Computed properties of Lu2VAsO8 (I-4m2)

Lu2VAsO8 was built from LuAsO4 (I41/amd) by replacing 50% of the As by V in an ordered pattern.

The geometry is from PBEsol (420 eV cutoff) under symmetry constraints. Single-point runs followed with the hybrid r2SCANh. Values from the machine-learned potential PET-OMat-S and r2SCAN follow a separate relaxation.

Computing times, on virtual CPUs of a shared Intel Xeon (Granite Rapids) server
Method | k-points | One run
PBEsol | 6×6×6 | 94 s on 1 CPU
r2SCAN | 6×6×6 | 67 s on 1 CPU
r2SCANh | 3×3×3 | 4.1 min on 1 CPU
PET-OMat-S | n/a | under 1 s on 1 CPU
One run is the wall time to compute the 12-atom cell from scratch, at fixed geometry with those k-points, plus any analysis of its bands, orbitals and charges, which differs between methods.

Property | PBEsol | r2SCANh | PET-OMat-S | r2SCAN
Band gap (eV) | 3.46 | 4.74 | n/a | 3.83
Formation energy (eV/atom) | −2.725 | n/a | n/a | −2.919
Volume per atom (Å³) | 12.59 | n/a | 12.95 | 12.66
Bulk modulus (GPa) | 146 | n/a | 137 | 151
Harmonic-mean electron mass (m_e) | 2.103 | n/a | n/a | 2.167
Harmonic-mean hole mass (m_e) | n/a | n/a | n/a | 5.65
Shear modulus (GPa) | 60 | n/a | 58 | 63

In PBEsol the gap is direct; the valence edge is mainly O p; the conduction edge is mainly V d.

At 0 K, PBEsol finds no imaginary vibration at the zone centre.

data_Lu2VAsO8
_symmetry_space_group_name_H-M 'I-4m2'
_symmetry_Int_Tables_number 119
_cell_length_a 6.981
_cell_length_b 6.981
_cell_length_c 6.201
_cell_angle_alpha 90
_cell_angle_beta 90
_cell_angle_gamma 90
loop_
_atom_site_label
_atom_site_fract_x
_atom_site_fract_y
_atom_site_fract_z
O1 0 0.1837 0.3209
O2 0.3135 0 0.0723
V1 0.5 0 0.25
As1 0 0 0.5
Lu1 0 0 0
Lu2 0 0.5 0.25

Lu has 8 O at 2.23 to 2.39 Å; V has 4 O at 1.71 Å; As has 4 O at 1.70 Å.